Relaxed structures: SrTiO3

One point defect at a time was put into SrTiO3: O vacancy (site 1 of 2); O interstitial. The perfect cell has 30 atoms. Its lattice was held, and the atoms relaxed.

A neutral O interstitial in SrTiO3 (Pm), 30-atom cell, relaxed in PBEsol (Quantum ESPRESSO):
31
Lattice="3.8899 3.8899 -3.904 3.8899 -3.8899 -3.904 -3.8899 0 -7.808" pbc="T T T"
O 2.725 0 -13.514
O 1.997 -1.896 -11.598
O 1.997 1.896 -11.598
Sr 0.006 0 -11.436
Sr 4.014 0 -11.43
Ti -1.882 -1.912 -9.609
Ti 1.978 -1.942 -9.61
O 0.102 -1.706 -9.593
O -1.883 0 -9.612
O 2.194 0 -9.626
O 5.712 0 -9.596
O 0.102 1.706 -9.593
Ti -1.882 1.912 -9.609
Ti 1.978 1.942 -9.61
Sr -3.769 0 -7.785
Sr 3.891 0 -7.79
O 2.008 -1.945 -7.659
O 2.008 1.945 -7.659
Sr 0.07 0 -7.623
O -2.039 0 -5.759
O 3.913 -2.183 -5.725
Ti 2.037 -1.948 -5.704
O 0.063 -1.803 -5.707
O 2.163 0 -5.655
O 5.182 0 -5.708
O 0.063 1.803 -5.707
Ti 2.037 1.948 -5.704
O 3.913 2.183 -5.725
Sr 0.056 0 -3.787
O 2.018 -1.995 -3.721
O 2.018 1.995 -3.721
